Relaxed structures: B4N2PSb

In B4N2PSb, every Sb atom was replaced by As or Bi. Each began in the structure of B4N2PSb, and the atoms and the lattice relaxed within its symmetry.

B4N2PSb (Cm), relaxed in r2SCAN (VASP):
{"group": "Cm", "cell": {"a": 13.456, "b": 2.669, "c": 5.354, "beta": 105.88}, "sites": [["B", "2a", 0.1773, 0.5, 0.1325], ["B", "2a", 0.1893, 0, 0.7597], ["B", "2a", 0.3215, 0.5, 0.2613], ["B", "2a", 0.3322, 0, 0.8659], ["N", "2a", 0.1582, 0, 0.9909], ["N", "2a", 0.353, 0.5, 0.0193], ["P", "2a", 0.386, 0, 0.543], ["Sb", "2a", 0.0824, 0.5, 0.4275]]}

B4N2PSb (Cm), relaxed in PBEsol (GPAW):
{"group": "Cm", "cell": {"a": 13.251, "b": 2.656, "c": 5.338, "beta": 106.3}, "sites": [["B", "2a", 0.1761, 0.5, 0.1299], ["B", "2a", 0.1892, 0, 0.7561], ["B", "2a", 0.3212, 0.5, 0.2634], ["B", "2a", 0.3337, 0, 0.8691], ["N", "2a", 0.1567, 0, 0.9875], ["N", "2a", 0.3545, 0.5, 0.0227], ["P", "2a", 0.3873, 0, 0.547], ["Sb", "2a", 0.0813, 0.5, 0.4242]]}

B4N2PAs (Cm), relaxed in r2SCAN (VASP):
{"group": "Cm", "cell": {"a": 11.983, "b": 2.666, "c": 5.247, "beta": 101.57}, "sites": [["As", "2a", 0.406, 0, 0.5168], ["B", "2a", 0.1628, 0.5, 0.1562], ["B", "2a", 0.1737, 0, 0.7562], ["B", "2a", 0.3208, 0.5, 0.2323], ["B", "2a", 0.3327, 0, 0.847], ["N", "2a", 0.1406, 0, 0.0098], ["N", "2a", 0.3557, 0.5, 0.9877], ["P", "2a", 0.1077, 0.5, 0.4941]]}

B4N2PAs (Cm), relaxed in PBEsol (GPAW):
{"group": "Cm", "cell": {"a": 11.899, "b": 2.652, "c": 5.247, "beta": 102.26}, "sites": [["As", "2a", 0.4065, 0, 0.5235], ["B", "2a", 0.1614, 0.5, 0.1507], ["B", "2a", 0.1748, 0, 0.7528], ["B", "2a", 0.3199, 0.5, 0.2361], ["B", "2a", 0.3336, 0, 0.8522], ["N", "2a", 0.1395, 0, 0.0038], ["N", "2a", 0.3568, 0.5, 0.9936], ["P", "2a", 0.1075, 0.5, 0.4874]]}

B4N2PBi (Cm), unstable to distortion according to a learned potential, relaxed in PBEsol (GPAW):
{"group": "Cm", "cell": {"a": 14.99, "b": 2.706, "c": 5.23, "beta": 95.91}, "sites": [["B", "2a", 0.1431, 0, 0.168], ["B", "2a", 0.1801, 0.5, 0.7768], ["B", "2a", 0.2974, 0.5, 0.8193], ["B", "2a", 0.3501, 0, 0.2085], ["Bi", "2a", 0.4218, 0, 0.6225], ["N", "2a", 0.155, 0, 0.9066], ["N", "2a", 0.3349, 0.5, 0.0912], ["P", "2a", 0.1176, 0.5, 0.407]]}

B4N2PAs (Cm), held on the lattice of B4N2PSb, relaxed in r2SCAN (VASP):
{"group": "Cm", "cell": {"a": 13.444, "b": 2.67, "c": 5.353, "beta": 105.83}, "sites": [["As", "2a", 0.1006, 0.5, 0.4475], ["B", "2a", 0.1412, 0.5, 0.1003], ["B", "2a", 0.1867, 0, 0.7437], ["B", "2a", 0.3233, 0, 0.8675], ["B", "2a", 0.3598, 0.5, 0.2888], ["N", "2a", 0.1447, 0, 0.9774], ["N", "2a", 0.3506, 0.5, 0.0226], ["P", "2a", 0.3932, 0, 0.5522]]}

B4N2PAs (Cm), held on the lattice of B4N2PSb, relaxed in PBEsol (GPAW):
{"group": "Cm", "cell": {"a": 13.256, "b": 2.655, "c": 5.339, "beta": 106.33}, "sites": [["As", "2a", 0.0985, 0.5, 0.4454], ["B", "2a", 0.1457, 0.5, 0.1052], ["B", "2a", 0.186, 0, 0.7428], ["B", "2a", 0.326, 0, 0.866], ["B", "2a", 0.353, 0.5, 0.2865], ["N", "2a", 0.146, 0, 0.9778], ["N", "2a", 0.3511, 0.5, 0.0218], ["P", "2a", 0.3937, 0, 0.5546]]}
